Crystal record: Ir2CoNiAl4 (P4/mmm)

Ir2CoNiAl4 was modelled from IrNiAl2 (P4/mmm; itself made from NiAl by substitution) by making a 1 + 1 superlattice of Ni and Co (001) planes.

Method
The geometry is from PBE (VASP, 450 eV cutoff) under symmetry constraints. Single-point runs followed with rSCAN (VASP). Values from the machine-learned potential MACE-MPA-0 follow a separate relaxation.

Computing times, on virtual CPUs of a shared server
Method | k-points | One run
PBE (VASP) | 12×12×3 | 3.3 min on 2 CPUs
rSCAN (VASP) | 12×12×3 | 11 min on 4 CPUs
MACE-MPA-0 | n/a | under 1 s on 1 CPU
One run is the wall time to compute the 8-atom cell from scratch, at fixed geometry with those k-points, plus any analysis of its bands, orbitals and charges, which differs between methods.

The density of states is a broadened average over interpolated bands, and can be 20% or more from the value at the Fermi level itself. Bulk Ir2CoNiAl4 (1 + 1 superlattice) was computed with parallel spins. At its relaxed geometry under PBE, one antiparallel start ends about 25 meV per magnetic atom higher, and no other order was tried.

Structure
data_Ir2CoNiAl4
_symmetry_space_group_name_H-M 'P4/mmm'
_symmetry_Int_Tables_number 123
_cell_length_a 2.96
_cell_length_b 2.96
_cell_length_c 11.727
_cell_angle_alpha 90
_cell_angle_beta 90
_cell_angle_gamma 90
loop_
_atom_site_label
_atom_site_fract_x
_atom_site_fract_y
_atom_site_fract_z
Al1 0.5 0.5 0.3809
Al2 0.5 0.5 0.1169
Co1 0 0 0
Ni1 0 0 0.5
Ir1 0 0 0.2499

Stability
At 0 K, MACE-MPA-0 finds no imaginary vibration in a supercell of 32 atoms.

Properties
Property | PBE | MACE-MPA-0 | rSCAN
Formation energy (eV/atom) | −0.783 | −0.785 | n/a
Spin moment per atom (μB) | 0.07 | n/a | 0.09
Volume per atom (Å³) | 12.84 | 12.79 | n/a
Bulk modulus (GPa) | n/a | 214 | n/a
Density of states within 0.4 eV of E_F (states/eV per atom) | 0.36 | n/a | 0.29

It has no band gap in PBE, and the states at the Fermi level are mainly Ni d, Co d and Ir d.